Relaxed structures from a DFT study of Au on Si's site in GeSi (F-43m)

They can include metastable forms and reference structures, such as a clean host or a free molecule. Learned potentials proposed many of the starting structures, and made any amorphous part.

A periodic cell (AuGe27Si26, charge -1), relaxed in r2SCAN:
54
Lattice="-8.3202 0 8.3202 0 8.3202 8.3202 -8.3202 8.3202 0" pbc="T T T"
Ge -11.058 8.318 2.747
Ge -2.778 5.537 2.768
Ge -8.318 5.559 2.772
Ge -5.536 8.315 2.8
Si -9.629 9.709 4.094
Si -4.155 4.148 4.159
Si -6.886 6.917 4.157
Ge -11.09 5.541 5.548
Ge -5.543 5.539 5.537
Ge -8.292 8.312 5.527
Ge -11.093 11.064 5.543
Ge -8.324 13.855 5.549
Si -6.949 4.189 6.918
Si -4.144 6.931 6.915
Si -9.721 6.967 6.922
Si -6.923 9.711 6.928
Si -9.709 12.463 6.93
Si -12.549 9.709 7
Ge -11.061 2.758 8.31
Ge -13.863 5.56 8.322
Ge -8.333 5.577 8.304
Ge -11.12 8.317 8.346
Ge -5.533 8.313 8.312
Ge -8.315 11.084 8.324
Ge -11.089 13.855 8.316
Ge -5.613 2.898 8.369
Si -9.701 4.18 9.695
Si -6.93 6.941 9.708
Au -15.259 9.641 9.696
Si -9.715 9.712 9.715
Si -4.145 9.711 9.699
Si -12.476 12.502 9.725
Si -6.931 12.487 9.706
Si -9.699 15.235 9.656
Si -12.488 6.924 9.756
Ge -8.243 2.896 11.047
Ge -8.329 8.313 11.101
Ge -11.116 11.079 11.107
Ge -5.547 11.083 11.087
Ge -13.842 13.904 11.114
Si -9.722 6.929 12.491
Si -12.49 9.658 12.475
Si -6.937 9.71 12.486
Si -15.225 12.511 12.496
Si -9.702 12.474 12.475
Si -12.455 15.293 12.497
Ge -11.093 8.35 13.862
Ge -13.848 11.082 13.854
Ge -8.33 11.08 13.884
Ge -13.889 16.634 13.891
Si -15.296 15.227 15.249
Si -9.695 9.658 15.255
Si -12.475 12.474 15.265
Ge -8.335 8.304 16.601

A periodic cell (AuGe27Si26, charge -1, atomic moments summing to 1.1 μB), relaxed in r2SCAN:
54
Lattice="-8.3202 0 8.3202 0 8.3202 8.3202 -8.3202 8.3202 0" pbc="T T T"
Ge -5.547 2.78 2.769
Ge -8.306 5.592 2.769
Ge -8.332 11.084 2.778
Si -4.161 4.178 4.156
Si -6.886 6.958 4.163
Si -9.709 9.699 4.169
Ge -2.769 2.788 5.546
Ge -11.09 5.541 5.547
Ge -5.56 5.547 5.548
Ge -8.31 8.309 5.55
Si -6.916 4.143 6.936
Si -9.697 6.923 6.944
Si -4.156 6.933 6.928
Si -12.47 9.7 6.923
Si -6.93 9.714 6.936
Si -9.698 12.497 6.938
Ge -11.091 2.777 8.314
Ge -5.545 2.764 8.296
Ge -8.312 5.516 8.324
Ge -13.871 5.593 8.33
Ge -11.093 8.311 8.329
Ge -5.545 8.314 8.321
Ge -8.312 11.1 8.326
Ge -11.091 13.871 8.332
Si -9.696 4.142 9.721
Si -6.931 6.922 9.706
Au -15.243 9.614 9.711
Si -9.703 9.714 9.708
Si -4.157 9.713 9.705
Si -12.488 12.457 9.69
Si -6.93 12.508 9.707
Si -9.695 15.283 9.672
Si -12.482 6.96 9.752
Ge -11.09 5.549 11.076
Ge -8.317 8.314 11.091
Ge -11.093 11.094 11.099
Ge -13.87 13.835 11.087
Ge -11.091 16.632 11.088
Ge -13.8 8.352 11.168
Si -9.708 6.932 12.482
Si -12.45 9.701 12.508
Si -6.932 9.713 12.478
Si -15.265 12.457 12.472
Si -9.691 12.5 12.464
Si -12.484 15.239 12.469
Ge -11.093 8.322 13.864
Ge -13.858 11.093 13.867
Ge -8.323 11.096 13.864
Ge -16.624 13.869 13.864
Ge -13.868 16.63 13.861
Si -9.739 9.71 15.217
Si -12.493 12.501 15.268
Si -15.285 15.282 15.255
Ge -8.386 8.37 16.562

A periodic cell (AuGe27Si26, charge +1), relaxed in r2SCAN:
54
Lattice="-8.3202 0 8.3202 0 8.3202 8.3202 -8.3202 8.3202 0" pbc="T T T"
Ge -0.054 2.774 2.816
Ge -2.773 5.541 2.776
Ge -8.289 5.62 2.76
Si -4.165 4.149 4.152
Si -6.88 6.967 4.168
Si -9.719 9.62 4.183
Ge -2.769 2.79 5.546
Ge -0.002 5.542 5.545
Ge -11.091 5.563 5.545
Ge -2.775 8.275 5.544
Ge -5.54 5.535 5.551
Ge -8.29 8.302 5.579
Ge -5.524 11.097 5.587
Si -6.951 4.125 6.922
Si -9.692 6.914 6.948
Si -4.168 6.918 6.943
Si -12.458 9.621 6.916
Si -9.692 12.468 6.944
Si -6.922 9.713 6.954
Ge -5.507 2.774 8.257
Ge -8.314 5.515 8.325
Ge -13.882 5.62 8.342
Ge -11.062 8.306 8.347
Ge -5.55 8.304 8.328
Ge -8.298 11.101 8.338
Ge -2.816 11.107 8.299
Ge -11.084 13.866 8.315
Si -9.712 4.122 9.686
Si -6.933 6.907 9.704
Si -12.479 6.973 9.749
Au -15.244 9.569 9.711
Si -9.684 9.713 9.715
Si -4.176 9.716 9.697
Si -12.476 12.434 9.73
Si -6.93 12.521 9.707
Si -9.692 15.302 9.683
Ge -8.31 8.303 11.086
Ge -2.803 8.311 11.072
Ge -11.05 11.098 11.113
Ge -5.56 11.102 11.076
Ge -13.873 13.835 11.086
Ge -13.745 8.414 11.227
Si -9.696 6.919 12.469
Si -6.941 9.716 12.459
Si -15.23 12.435 12.486
Si -9.686 12.545 12.455
Si -12.492 15.231 12.463
Si -12.397 9.743 12.559
Ge -5.564 8.309 13.83
Ge -8.338 11.106 13.821
Si -9.798 9.758 15.159
Si -12.501 12.545 15.269
Si -15.281 15.297 15.254
Ge -8.444 8.444 16.497

A periodic cell (AuGe27Si26, charge -3), relaxed in r2SCAN:
54
Lattice="-8.3202 0 8.3202 0 8.3202 8.3202 -8.3202 8.3202 0" pbc="T T T"
Ge -5.537 2.788 2.775
Ge -0.061 2.795 2.842
Ge -8.318 5.59 2.773
Ge -11.068 8.324 2.783
Si -6.879 6.971 4.144
Si -4.165 4.207 4.168
Si -9.749 9.776 4.207
Ge -11.081 5.54 5.544
Ge -5.59 5.559 5.546
Ge -8.326 8.326 5.524
Ge -8.305 2.782 5.587
Ge -2.814 2.784 5.586
Ge -13.863 8.32 5.566
Si -9.69 6.935 6.948
Si -4.142 6.941 6.908
Si -6.932 9.72 6.918
Si -9.717 12.519 6.939
Si -6.87 4.142 6.975
Si -12.509 9.759 6.963
Ge -11.048 2.775 8.327
Ge -8.311 5.508 8.333
Ge -13.859 5.585 8.314
Ge -11.109 8.323 8.32
Ge -5.534 8.325 8.31
Ge -0.004 8.317 8.314
Ge -8.318 11.111 8.315
Ge -13.937 11.03 8.383
Ge -11.106 13.869 8.355
Si -12.523 12.461 9.649
Si -6.924 6.933 9.704
Si -9.715 9.726 9.707
Si -4.139 9.718 9.707
Si -6.928 12.512 9.707
Si -9.704 15.273 9.653
Si -9.698 4.162 9.771
Si -12.484 6.965 9.755
Au -15.365 9.678 9.806
Ge -11.099 5.572 11.067
Ge -13.865 8.337 11.086
Ge -8.315 8.33 11.091
Ge -11.129 11.107 11.086
Ge -13.875 13.83 11.093
Si -9.719 6.956 12.491
Si -12.499 9.672 12.455
Si -6.928 9.723 12.492
Si -15.313 12.484 12.481
Si -9.686 12.474 12.467
Si -12.486 15.253 12.472
Ge -13.867 11.1 13.833
Ge -11.093 8.379 13.864
Ge -16.619 13.889 13.874
Si -9.676 9.668 15.273
Si -12.478 12.475 15.264
Si -15.3 15.281 15.256

A periodic cell (AuGe27Si26, charge -2, atomic moments summing to 0.6 μB), relaxed in r2SCAN:
54
Lattice="-8.3202 0 8.3202 0 8.3202 8.3202 -8.3202 8.3202 0" pbc="T T T"
Ge -5.542 2.779 2.773
Ge -8.319 5.574 2.778
Ge -11.061 8.322 2.765
Ge -5.543 8.328 2.783
Si -9.681 9.745 4.144
Si -4.157 4.182 4.162
Si -6.885 6.947 4.155
Ge -5.564 5.553 5.541
Ge -8.31 8.322 5.528
Ge -8.317 2.769 5.577
Ge -11.089 5.539 5.551
Ge -13.87 8.317 5.567
Ge -11.101 11.09 5.554
Si -6.909 4.172 6.941
Si -4.143 6.94 6.914
Si -9.705 6.95 6.934
Si -6.926 9.717 6.925
Si -9.708 12.496 6.935
Si -12.514 9.74 6.968
Ge -11.055 2.767 8.322
Ge -8.32 5.544 8.318
Ge -13.86 5.573 8.319
Ge -11.114 8.32 8.33
Ge -5.534 8.32 8.315
Ge -8.315 11.098 8.321
Ge -11.092 13.869 8.335
Ge -5.593 2.817 8.36
Si -9.697 4.175 9.73
Si -6.929 6.94 9.709
Au -15.284 9.667 9.721
Si -9.714 9.718 9.71
Si -4.144 9.717 9.706
Si -12.489 12.489 9.689
Si -6.93 12.503 9.708
Si -9.699 15.257 9.658
Si -12.486 6.948 9.757
Ge -8.293 2.838 11.083
Ge -11.098 5.556 11.075
Ge -8.325 8.32 11.101
Ge -11.119 11.091 11.098
Ge -13.856 13.868 11.102
Si -9.722 6.941 12.496
Si -12.494 9.666 12.466
Si -6.931 9.717 12.49
Si -15.264 12.5 12.484
Si -9.695 12.474 12.477
Si -12.467 15.272 12.483
Ge -13.858 11.091 13.842
Ge -11.092 8.367 13.866
Ge -16.628 13.87 13.872
Si -9.686 9.665 15.268
Si -12.479 12.472 15.266
Si -15.295 15.255 15.251
Ge -8.325 8.311 16.619

A periodic cell (AuGe27Si26, atomic moments summing to 0.5 μB), relaxed in r2SCAN:
54
Lattice="-8.3202 0 8.3202 0 8.3202 8.3202 -8.3202 8.3202 0" pbc="T T T"
Ge -2.776 5.544 2.772
Ge -8.304 5.575 2.769
Si -9.673 9.675 4.136
Si -4.161 4.153 4.155
Si -6.889 6.935 4.162
Ge -11.091 5.545 5.547
Ge -5.542 5.542 5.544
Ge -8.294 8.309 5.547
Ge -2.773 8.317 5.544
Ge -11.091 11.093 5.546
Ge -8.322 13.864 5.547
Si -6.953 4.167 6.919
Si -9.712 6.946 6.93
Si -4.155 6.929 6.929
Si -6.925 9.711 6.937
Si -9.699 12.472 6.939
Si -12.506 9.675 6.959
Ge -5.565 2.846 8.306
Ge -13.871 5.575 8.331
Ge -8.325 5.556 8.312
Ge -11.097 8.313 8.344
Ge -5.542 8.313 8.32
Ge -8.31 11.089 8.328
Ge -11.086 13.867 8.317
Si -9.708 4.162 9.688
Si -12.485 6.941 9.747
Si -6.931 6.929 9.706
Au -15.242 9.617 9.714
Si -9.704 9.711 9.712
Si -4.156 9.711 9.7
Si -12.479 12.473 9.726
Si -6.931 12.493 9.707
Si -9.69 15.264 9.679
Ge -8.316 2.845 11.087
Ge -8.319 8.313 11.093
Ge -2.766 8.315 11.074
Ge -11.092 11.085 11.105
Ge -5.549 11.089 11.085
Ge -13.857 13.876 11.1
Ge -13.805 8.34 11.17
Si -9.708 6.928 12.48
Si -12.453 9.69 12.507
Si -6.936 9.711 12.476
Si -15.228 12.477 12.487
Si -9.698 12.497 12.467
Si -12.47 15.263 12.483
Ge -5.562 8.312 13.864
Ge -13.85 11.085 13.872
Ge -8.33 11.09 13.858
Si -9.736 9.701 15.217
Si -12.487 12.497 15.264
Si -15.279 15.257 15.256
Ge -8.381 8.361 16.558
Ge -11.091 11.09 16.628

A periodic cell (AuGe64Si63, charge -1), relaxed in r2SCAN:
128
Lattice="-11.0936 0 11.0936 0 11.0936 11.0936 -11.0936 11.0936 0" pbc="T T T"
Ge -8.327 8.336 0.01
Ge -13.829 11.09 2.743
Ge -11.086 8.337 2.771
Ge -5.542 8.3 2.775
Ge -8.294 11.064 2.835
Si -12.39 12.479 4.082
Si -4.151 4.154 4.155
Si -6.934 6.919 4.162
Si -9.661 9.674 4.178
Ge -5.545 5.532 5.547
Ge -13.863 8.327 5.548
Ge -2.776 8.321 5.548
Ge -11.064 11.085 5.526
Ge -13.83 13.857 5.513
Ge -11.095 5.548 5.552
Ge -8.319 8.293 5.563
Ge -16.634 11.094 5.551
Ge -5.537 11.1 5.562
Ge -11.091 16.652 5.562
Si -6.94 4.155 6.941
Si -9.704 6.932 6.939
Si -4.162 6.924 6.934
Si -12.474 9.724 6.924
Si -6.932 9.704 6.931
Si -15.254 12.484 6.936
Si -9.7 12.485 6.924
Si -12.475 15.247 6.93
Ge -13.867 5.549 8.323
Ge -8.325 5.559 8.309
Ge -16.643 8.326 8.327
Ge -11.092 8.33 8.311
Ge -5.545 8.322 8.322
Ge -13.873 11.094 8.322
Ge -8.317 11.096 8.318
Ge -11.09 13.859 8.319
Ge -13.873 16.623 8.32
Ge -8.318 16.643 8.323
Ge -11.098 19.384 8.306
Ge -16.68 13.857 8.358
Si -9.73 4.201 9.687
Si -6.933 6.931 9.705
Si -12.495 6.965 9.699
Si -15.276 9.727 9.72
Si -9.704 9.711 9.706
Si -4.152 9.705 9.706
Si -12.484 12.483 9.708
Si -6.926 12.483 9.704
Si -15.265 15.245 9.716
Si -9.707 15.251 9.706
Si -12.484 18.008 9.706
Si -18.118 12.479 9.792
Ge -0.026 11.059 11.037
Ge -13.838 2.76 11.087
Ge -8.397 2.903 11.139
Ge -16.634 5.547 11.095
Ge -11.11 5.583 11.079
Ge -13.883 8.334 11.099
Ge -8.316 8.323 11.094
Ge -16.677 11.091 11.129
Ge -11.095 11.094 11.095
Ge -5.54 11.095 11.093
Ge -13.875 13.858 11.101
Ge -8.317 13.865 11.094
Ge -16.638 16.645 11.1
Ge -11.09 16.632 11.101
Ge -13.874 19.391 11.094
Si -12.475 20.778 12.432
Si -12.475 4.185 12.469
Si -15.249 6.931 12.488
Si -9.708 6.943 12.482
Si -18.034 9.689 12.534
Si -12.486 9.713 12.486
Si -6.928 9.712 12.481
Au -20.804 12.402 12.482
Si -15.27 12.485 12.491
Si -9.706 12.482 12.483
Si -4.144 12.482 12.475
Si -18.032 15.282 12.499
Si -12.487 15.251 12.483
Si -6.926 15.25 12.482
Si -15.259 18.024 12.479
Si -9.708 18.031 12.483
Ge -11.015 2.905 13.833
Ge -13.87 5.551 13.863
Ge -8.303 5.589 13.888
Ge -11.096 8.323 13.872
Ge -13.876 11.096 13.873
Ge -8.318 11.095 13.871
Ge -16.666 13.858 13.881
Ge -11.095 13.865 13.872
Ge -5.539 13.857 13.864
Ge -13.87 16.642 13.872
Ge -8.324 16.631 13.864
Ge -16.622 19.428 13.869
Si -12.474 18.035 15.25
Si -15.231 20.821 15.247
Si -12.482 6.931 15.257
Si -15.263 9.704 15.258
Si -9.709 9.711 15.26
Si -18.019 12.437 15.273
Si -12.488 12.484 15.262
Si -6.929 12.483 15.258
Si -15.261 15.249 15.251
Si -20.775 15.299 15.281
Si -9.707 15.251 15.261
Si -18.01 18.061 15.27
Ge -11.097 11.096 16.647
Ge -19.397 13.861 16.631
Ge -8.324 13.858 16.647
Ge -16.638 16.642 16.644
Ge -13.879 13.866 16.652
Ge -19.413 19.426 16.657
Si -12.484 9.704 18.033
Si -15.255 12.459 18.029
Si -9.714 12.482 18.041
Si -18.026 15.253 18.031
Si -12.479 15.251 18.032
Si -20.802 18.025 18.025
Si -15.253 18.034 18.03
Si -18.032 20.818 18.045
Ge -13.88 11.101 19.401
Ge -16.627 13.866 19.411
Ge -11.107 13.857 19.43
Ge -19.444 22.178 19.443
Si -12.488 12.433 20.787
Si -15.242 15.247 20.81
Si -18.032 18.035 20.812
Si -20.847 20.762 20.786

A periodic cell (AuGe64Si63, charge +1), relaxed in r2SCAN:
128
Lattice="-11.0936 0 11.0936 0 11.0936 11.0936 -11.0936 11.0936 0" pbc="T T T"
Ge -0.047 2.777 2.813
Ge -2.776 5.527 2.776
Ge -8.322 5.557 2.771
Ge -5.54 8.32 2.783
Ge -11.071 8.37 2.76
Si -4.165 4.141 4.157
Si -6.932 6.934 4.163
Si -9.67 9.729 4.169
Si -12.487 12.42 4.171
Ge -5.548 5.539 5.544
Ge -11.093 5.564 5.533
Ge -13.864 8.327 5.545
Ge -2.772 8.297 5.543
Ge -11.094 16.621 5.547
Ge -8.311 8.315 5.56
Ge -11.074 11.08 5.569
Ge -5.5 11.079 5.595
Ge -13.869 13.869 5.553
Ge -8.298 13.859 5.582
Si -6.936 4.143 6.928
Si -9.705 6.924 6.937
Si -4.158 6.912 6.935
Si -12.475 9.695 6.944
Si -6.926 9.699 6.943
Si -15.252 12.441 6.936
Si -12.473 15.236 6.941
Si -9.699 12.477 6.953
Ge -5.541 2.776 8.318
Ge -8.317 5.53 8.317
Ge -16.643 8.328 8.322
Ge -11.088 8.307 8.326
Ge -5.55 8.297 8.323
Ge -0.01 8.323 8.314
Ge -13.854 11.087 8.335
Ge -8.314 11.081 8.332
Ge -2.822 11.079 8.271
Ge -11.084 13.864 8.334
Ge -5.55 13.864 8.323
Ge -13.862 16.633 8.325
Ge -8.321 16.656 8.336
Si -9.736 4.13 9.696
Si -12.481 6.926 9.707
Si -6.937 6.906 9.711
Si -15.246 9.697 9.713
Si -9.705 9.695 9.713
Si -4.168 9.7 9.699
Si -18.02 12.421 9.697
Si -12.472 12.481 9.716
Si -6.935 12.479 9.712
Si -15.247 15.237 9.714
Si -9.704 15.262 9.715
Si -12.478 18.027 9.708
Ge -8.293 2.777 11.035
Ge -11.095 5.536 11.092
Ge -16.654 5.563 11.093
Ge -13.863 8.309 11.099
Ge -8.319 8.302 11.092
Ge -2.773 8.327 11.083
Ge -19.43 8.369 11.113
Ge -16.623 11.084 11.113
Ge -11.09 11.085 11.097
Ge -5.554 11.081 11.091
Ge -13.854 13.864 11.104
Ge -8.321 13.868 11.097
Ge -2.809 13.863 11.071
Ge -16.642 16.619 11.094
Ge -11.088 16.651 11.1
Si -12.482 4.123 12.451
Si -15.252 6.925 12.48
Si -9.708 6.917 12.479
Si -18.028 9.736 12.514
Si -12.476 9.695 12.482
Si -6.938 9.694 12.478
Au -20.792 12.345 12.488
Si -15.237 12.478 12.488
Si -9.706 12.477 12.481
Si -4.178 12.48 12.473
Si -18.037 15.206 12.509
Si -12.472 15.263 12.483
Si -6.939 15.263 12.478
Si -15.253 18.021 12.484
Si -9.706 18.046 12.481
Si -12.468 20.841 12.457
Ge -11.096 8.302 13.867
Ge -13.858 11.082 13.872
Ge -8.324 11.082 13.864
Ge -2.794 11.085 13.851
Ge -16.61 13.858 13.889
Ge -11.09 13.868 13.866
Ge -5.559 13.865 13.86
Ge -19.415 16.627 13.867
Ge -13.851 16.656 13.867
Ge -16.645 19.402 13.863
Ge -19.293 11.164 14.002
Si -12.476 6.905 15.249
Si -9.71 9.693 15.248
Si -6.942 12.479 15.245
Si -9.709 15.263 15.247
Si -12.466 18.061 15.24
Si -15.262 20.79 15.249
Si -15.246 9.7 15.261
Si -12.476 12.479 15.251
Si -20.772 15.211 15.253
Si -15.236 15.271 15.258
Si -18.028 18.016 15.252
Si -17.933 12.489 15.35
Ge -11.097 11.081 16.632
Ge -5.556 11.089 16.629
Ge -13.865 13.864 16.636
Ge -8.326 13.866 16.627
Ge -16.637 16.644 16.644
Ge -19.417 19.401 16.634
Si -12.488 9.7 18.017
Si -15.254 12.486 18.027
Si -9.715 12.48 18.007
Si -18.022 15.271 18.047
Si -12.488 15.273 18.004
Si -20.798 18.02 18.026
Si -15.254 18.035 18.027
Si -18.031 20.789 18.016
Ge -8.335 11.083 19.389
Ge -11.116 13.866 19.374
Ge -13.871 16.644 19.41
Si -12.578 12.501 20.699
Si -15.274 15.271 20.793
Si -18.041 18.061 20.814
Si -20.825 20.834 20.802
Ge -11.213 11.188 22.052

A periodic cell (AuGe64Si63, atomic moments summing to 0.6 μB), relaxed in r2SCAN:
128
Lattice="-11.0936 0 11.0936 0 11.0936 11.0936 -11.0936 11.0936 0" pbc="T T T"
Ge -2.774 5.542 2.771
Ge -11.076 8.35 2.766
Ge -5.536 8.305 2.778
Ge -8.239 11.095 2.875
Si -12.438 12.448 4.125
Si -4.155 4.151 4.155
Si -6.931 6.925 4.163
Si -9.663 9.694 4.176
Ge -5.546 -0.001 5.544
Ge -5.545 5.536 5.546
Ge -11.093 5.556 5.542
Ge -13.864 8.324 5.544
Ge -2.773 8.312 5.546
Ge -11.068 11.08 5.545
Ge -13.848 13.863 5.531
Ge -8.314 8.301 5.564
Ge -5.518 11.09 5.577
Ge -8.301 13.856 5.558
Ge -11.09 16.635 5.551
Si -6.937 4.151 6.935
Si -9.703 6.927 6.939
Si -4.159 6.92 6.934
Si -12.476 9.709 6.931
Si -6.928 9.702 6.936
Si -15.25 12.464 6.936
Si -9.7 12.478 6.938
Si -12.474 15.243 6.934
Ge -13.868 5.549 8.319
Ge -8.321 5.546 8.313
Ge -16.643 8.324 8.323
Ge -11.09 8.319 8.316
Ge -5.546 8.312 8.322
Ge -13.864 11.089 8.328
Ge -8.316 11.087 8.325
Ge -2.803 11.089 8.29
Ge -16.657 13.863 8.337
Ge -11.086 13.861 8.325
Ge -13.868 16.628 8.322
Ge -8.319 16.647 8.327
Ge -11.097 19.4 8.312
Si -9.734 4.169 9.688
Si -12.487 6.947 9.702
Si -6.933 6.919 9.707
Si -15.262 9.71 9.714
Si -9.706 9.702 9.709
Si -4.159 9.703 9.704
Si -18.068 12.448 9.742
Si -12.479 12.482 9.71
Si -6.93 12.48 9.706
Si -15.255 15.241 9.715
Si -9.705 15.255 9.709
Si -12.48 18.017 9.706
Ge -8.346 2.84 11.076
Ge -16.644 5.554 11.094
Ge -11.102 5.563 11.085
Ge -13.873 8.321 11.097
Ge -8.316 8.313 11.091
Ge -19.424 8.35 11.109
Ge -16.65 11.084 11.12
Ge -11.092 11.091 11.095
Ge -5.547 11.088 11.092
Ge -13.865 13.86 11.102
Ge -8.318 13.866 11.095
Ge -16.64 16.632 11.097
Ge -11.09 16.639 11.098
Ge -13.866 19.407 11.09
Si -12.468 20.812 12.45
Si -12.481 4.159 12.457
Si -15.248 6.927 12.483
Si -9.708 6.933 12.48
Si -18.024 9.704 12.525
Si -12.48 9.703 12.482
Si -6.933 9.703 12.48
Au -20.783 12.368 12.494
Si -15.253 12.479 12.488
Si -9.705 12.48 12.482
Si -4.161 12.481 12.472
Si -18.036 15.241 12.502
Si -12.479 15.255 12.483
Si -6.931 15.255 12.48
Si -15.255 18.023 12.481
Si -9.706 18.034 12.481
Ge -2.767 11.087 13.845
Ge -11.087 2.839 13.862
Ge -8.315 5.559 13.874
Ge -11.097 8.313 13.87
Ge -13.865 11.088 13.871
Ge -8.319 11.09 13.868
Ge -16.639 13.853 13.883
Ge -11.093 13.865 13.869
Ge -5.546 13.862 13.863
Ge -13.862 16.646 13.868
Ge -8.322 16.638 13.865
Ge -16.633 19.414 13.866
Si -12.47 18.046 15.243
Si -15.247 20.804 15.249
Si -12.479 6.919 15.255
Si -15.254 9.702 15.258
Si -9.708 9.702 15.254
Si -17.977 12.459 15.309
Si -12.482 12.48 15.256
Si -6.933 12.482 15.252
Si -20.774 15.25 15.262
Si -15.252 15.258 15.253
Si -9.707 15.255 15.255
Si -18.021 18.037 15.258
Ge -11.097 11.087 16.639
Ge -13.872 13.865 16.643
Ge -8.324 13.862 16.639
Ge -16.639 16.643 16.642
Ge -19.414 19.412 16.645
Si -12.484 9.701 18.027
Si -15.253 12.472 18.028
Si -9.714 12.48 18.023
Si -18.024 15.26 18.035
Si -12.484 15.262 18.015
Si -20.799 18.021 18.024
Si -15.253 18.033 18.027
Si -18.028 20.802 18.028
Ge -8.34 11.083 19.411
Ge -16.635 13.865 19.412
Ge -11.112 13.863 19.399
Si -12.533 12.472 20.743
Si -15.26 15.26 20.8
Si -18.037 18.046 20.812
Si -20.83 20.799 20.796
Ge -11.166 11.125 22.089
Ge -13.873 13.861 22.171

A periodic cell (AuGe64Si63, charge -1), relaxed in r2SCAN:
128
Lattice="-11.0936 0 11.0936 0 11.0936 11.0936 -11.0936 11.0936 0" pbc="T T T"
Ge -5.535 2.774 2.774
Ge -8.318 5.544 2.778
Ge -11.088 8.315 2.777
Ge -5.541 8.304 2.767
Ge -8.326 11.019 2.773
Ge -13.821 11.117 2.767
Si -4.154 4.165 4.167
Si -6.933 6.933 4.167
Si -9.7 9.688 4.175
Si -12.465 12.533 4.165
Ge -5.536 0.001 5.539
Ge -13.86 8.326 5.545
Ge -2.782 8.328 5.55
Ge -11.091 11.107 5.53
Ge -5.559 11.101 5.545
Ge -8.322 2.772 5.551
Ge -5.55 5.54 5.554
Ge -0.002 5.574 5.571
Ge -8.323 8.306 5.565
Ge -13.873 13.863 5.561
Si -6.938 4.158 6.945
Si -9.713 6.931 6.936
Si -4.163 6.933 6.939
Si -12.474 9.721 6.928
Si -6.933 9.704 6.933
Si -15.255 12.484 6.937
Si -9.704 12.481 6.929
Si -12.484 15.26 6.939
Ge -11.092 2.778 8.329
Ge -13.864 5.553 8.324
Ge -8.325 5.561 8.318
Ge -16.642 8.322 8.324
Ge -11.095 8.327 8.319
Ge -5.546 8.323 8.327
Ge -19.41 11.091 8.322
Ge -13.869 11.096 8.323
Ge -8.318 11.096 8.318
Ge -16.641 13.854 8.318
Ge -11.093 13.867 8.319
Ge -13.877 16.634 8.331
Ge -11.092 19.387 8.298
Si -9.706 4.18 9.7
Si -12.478 6.941 9.714
Si -6.937 6.936 9.713
Si -15.264 9.718 9.715
Si -9.706 9.712 9.706
Si -4.151 9.707 9.712
Si -18.041 12.498 9.711
Si -12.483 12.484 9.71
Si -6.926 12.478 9.706
Si -15.272 15.25 9.716
Si -9.706 15.252 9.708
Si -12.483 18.027 9.708
Ge -13.824 2.773 11.115
Ge -8.337 2.789 11.051
Ge -16.626 5.536 11.093
Ge -11.097 5.548 11.103
Ge -5.561 5.547 11.107
Ge -13.874 8.327 11.096
Ge -8.321 8.328 11.097
Ge -16.666 11.096 11.101
Ge -11.096 11.095 11.097
Ge -5.536 11.098 11.097
Ge -13.878 13.864 11.1
Ge -8.315 13.866 11.093
Ge -11.097 16.637 11.095
Ge -13.861 19.416 11.104
Ge -8.312 19.396 11.089
Si -12.474 4.182 12.525
Si -15.254 6.933 12.484
Si -9.708 6.941 12.483
Si -18.029 9.685 12.493
Si -12.488 9.713 12.486
Si -6.928 9.713 12.481
Au -20.844 12.494 12.515
Si -15.272 12.48 12.485
Si -9.707 12.483 12.482
Si -4.142 12.483 12.48
Si -18.066 15.242 12.474
Si -12.486 15.252 12.484
Si -6.928 15.252 12.483
Si -15.252 18.026 12.484
Si -9.705 18.021 12.481
Si -12.442 20.812 12.469
Ge -11.089 2.849 13.92
Ge -8.332 5.549 13.877
Ge -13.874 5.563 13.866
Ge -11.098 8.327 13.871
Ge -13.88 11.097 13.872
Ge -8.319 11.096 13.869
Ge -16.671 13.863 13.865
Ge -11.098 13.865 13.872
Ge -13.876 16.636 13.875
Ge -16.628 19.426 13.869
Si -18.068 12.462 15.229
Si -18.025 18.036 15.248
Si -15.225 20.819 15.24
Si -12.486 6.942 15.261
Si -15.27 9.706 15.255
Si -9.709 9.712 15.258
Si -12.488 12.48 15.26
Si -6.929 12.484 15.253
Si -15.273 15.247 15.251
Si -20.831 15.298 15.291
Si -9.708 15.253 15.258
Si -12.48 18.024 15.252
Ge -8.319 8.324 16.642
Ge -11.097 11.096 16.647
Ge -19.426 13.873 16.626
Ge -13.877 13.871 16.643
Ge -16.643 16.648 16.642
Ge -11.099 16.638 16.645
Si -12.482 9.705 18.034
Si -15.251 12.476 18.031
Si -9.708 12.48 18.035
Si -18.024 15.243 18.021
Si -12.483 15.25 18.032
Si -20.797 18.026 18.03
Si -15.251 18.034 18.028
Si -18.021 20.807 18.023
Ge -13.854 11.1 19.429
Ge -16.629 13.869 19.417
Ge -19.409 16.633 19.409
Si -12.437 12.465 20.828
Si -15.228 15.24 20.811
Si -18.019 18.011 20.801
Si -20.792 20.748 20.76
Ge -22.119 22.111 22.132
